Relaxed structures: CdHgSe2

In CdHgSe2, a fraction x of the Hg atoms was replaced by Zn. Every composition used one cell of 16 atoms with 4 of these sites, and the atoms and the lattice relaxed.

CdZnSe2 (Pmn21), relaxed in PBE:
{"group": "Pmn2_1", "cell": {"a": 4.198, "b": 8.464, "c": 5.956}, "sites": [["Cd", "2a", 0, 0.6357, 0.001], ["Se", "2a", 0, 0.3626, 0.2272], ["Se", "2a", 0, 0.8895, 0.2694], ["Zn", "2a", 0, 0.1162, 0.0023]]}
